Crystal record: PbZn4Se5 (R3m)

The starting structure is that of CdZn4Se5 (R3m), with Cd replaced by Pb.

Structure relaxed by PBEsol in our DFT code. Relaxed separately: the machine-learned potential PET-OMAD-S+D3(BJ).

Computing times, on virtual CPUs of a shared Intel Xeon (Granite Rapids) server
Method | k-points | One run
PBEsol (our DFT code) | 7×7×7 | 2.5 min on 2 CPUs
r2SCAN+rVV10+SOC (our DFT code) | 7×7×7 | 2.7 min on 16 CPUs
PET-OMAD-S+D3(BJ) | n/a | under 1 s on 1 CPU
One run is the wall time to compute the 10-atom cell from scratch, at fixed geometry with those k-points, plus any analysis of its bands, orbitals and charges, which differs between methods.

A machine-learned potential finds that this structure, once disturbed, distorts and gains at least 37 meV per atom. Spin-orbit coupling is left out of the properties listed below, though the crystal holds Pb. In PBEsol, the conduction edge lies off the points of symmetry and was only roughly located, which at times puts the electron mass 10% or more off.

The crystal is trigonal (R3m). Its primitive cell in extended XYZ format, in Å:
10
Lattice="2.0116 3.4842 0 -2.0116 3.4842 0 0 -2.3228 17.7146" pbc="T T T"
Zn 0 2.323 13.688
Zn 0 0 10.466
Zn 0 4.646 7.231
Zn 0 2.323 4.014
Se 0 4.646 14.48
Se 0 2.323 11.215
Se 0 0 7.985
Se 0 4.646 4.75
Se 0 2.323 1.537
Pb 0 4.646 17.636

Zn has 4 Se at 2.44 to 2.48 Å; Pb has 4 Se at 2.83 to 3.16 Å.

Property | Method and value
Band gap (eV) | PBEsol gives 0.60
Formation energy (eV/atom) | PBEsol gives −0.557, PET-OMAD-S+D3(BJ) gives −0.491
Volume per atom (Å³) | PBEsol gives 24.83, PET-OMAD-S+D3(BJ) gives 23.96
Harmonic-mean electron mass (m_e) | PBEsol gives 0.889
Harmonic-mean hole mass (m_e) | PBEsol gives 0.42

In PBEsol the gap is indirect; the valence edge is mainly Se p; the conduction edge is mainly Pb p and Se p. In VASP, PBEsol gives a harmonic-mean electron mass of 0.809 m_e.

At 0 K, PET-OMAD-S+D3(BJ) finds a vibration that is very soft or unstable.